Computed properties of HfZr2Co3Zn3In3 (Imm2)

This crystal was derived from ZrCoZnIn (F-43m) by replacing 33.3% of the Zr by Hf in an ordered pattern.

Method
The DFT code relaxed the cell in r2SCAN, with the DFT code's soft PAW datasets, plane waves to 500 eV, Gaussian smearing of 0.1 eV. A copy was also relaxed with the hybrid HSE06 and PBEsol.

Computing times, on virtual CPUs of a shared AMD EPYC server
Method | k-points | One run
r2SCAN | 7×7×7 | 4.4 min on 1 CPU
PBEsol | 7×7×7 | 2.4 min on 1 CPU
r2SCAN+rVV10 | 7×7×7 | 1.9 min on 1 CPU
HSE06 | 7×7×7 | 72 s on 16 CPUs
One run is the wall time to compute the 12-atom cell from scratch, at fixed geometry with those k-points, plus any analysis of its bands, orbitals and charges, which differs between methods.

The properties listed below are for a state with no moment on Co.

Structure
The crystal is orthorhombic (Imm2). Its primitive cell in extended XYZ format, in Å:
12
Lattice="-3.1776 0 -3.1776 0 -6.3558 0 -3.1783 3.1779 6.3559" pbc="T T T"
Co -1.589 -1.554 -1.589
Co -4.781 -1.606 1.604
Co -1.575 -4.784 1.575
Zn -1.589 -4.806 -1.589
Zn -4.782 1.608 1.604
Zn -1.574 -1.57 1.574
Hf 0 -6.352 0
Zr -3.183 -0.002 3.183
Zr -3.173 -3.18 -0.005
In 0 -3.18 0
In -3.166 -3.177 3.166
In -3.19 0.001 0.012

Properties
Band gap (eV): r2SCAN gives 0.02, HSE06 gives 0.17, PBEsol gives 0.00
Formation energy (eV/atom): r2SCAN gives −0.165, HSE06 gives −0.049, PBEsol gives −0.223
Volume per atom (Å³): r2SCAN gives 16.05, HSE06 gives 16.02, PBEsol gives 15.77
Bulk modulus (GPa): PBEsol gives 140
Shear modulus (GPa): PBEsol gives 43
Debye temperature from elasticity (K): PBEsol gives 284

Stability
At 0 K, r2SCAN finds no imaginary vibration at the zone centre.